Pt3Pd3SiGe2 (P-6)

This crystal was built from PtPdSi (P-62m; itself made from PdNiSi by substitution) by replacing 66.7% of the Si by Ge in an ordered pattern.

How was it computed?
PBEsol: plane-wave DFT (VASP), gave the structure
PET-OMat-S: machine-learned potential, relaxed for itself

Computing times, on virtual CPUs of a shared server
Method | k-points | One run
PBEsol (VASP) | 6×6×9 | 2.8 min on 1 CPU
MS2 (VASP) | 6×6×9 | 7.2 min on 1 CPU
PET-OMat-S | n/a | under 1 s on 1 CPU
One run is the wall time to compute the 9-atom cell from scratch, at fixed geometry with those k-points, plus any analysis of its bands, orbitals and charges, which differs between methods.

The density of states is a broadened average over interpolated bands, and can be 20% or more from the value at the Fermi level itself.

Where are the atoms?
The crystal is hexagonal (P-6). Its primitive cell in fractional coordinates:
a, b, c = 6.513, 6.513, 3.632 Å; α, β, γ = 90°, 90°, 120°
Ge 0.6667 0.3333 0
Ge 0 0 0.5
Si 0.3333 0.6667 0
Pd 0.3886 0.4071 0.5
Pd 0.5929 0.9815 0.5
Pd 0.0185 0.6114 0.5
Pt 0.728 0.7317 0
Pt 0.2683 0.9963 0
Pt 0.0037 0.272 0

What does the calculation predict?
Property | Method and value
Formation energy (eV/atom) | PBEsol gives −0.594, PET-OMat-S gives −0.557
Volume per atom (Å³) | PBEsol gives 14.82, PET-OMat-S gives 15.48
Bulk modulus (GPa) | PET-OMat-S gives 173
Density of states within 0.4 eV of E_F (states/eV per atom) | PBEsol gives 0.20

It has no band gap in PBEsol, and the states at the Fermi level are mainly Pd d and Pt d.

What is known of its stability?
At 0 K, PET-OMat-S finds no imaginary vibration in a supercell of 72 atoms. Its PBEsol energy of mixing from PtPdSi and PtPdGe in the P-62m structure is +8 meV/atom.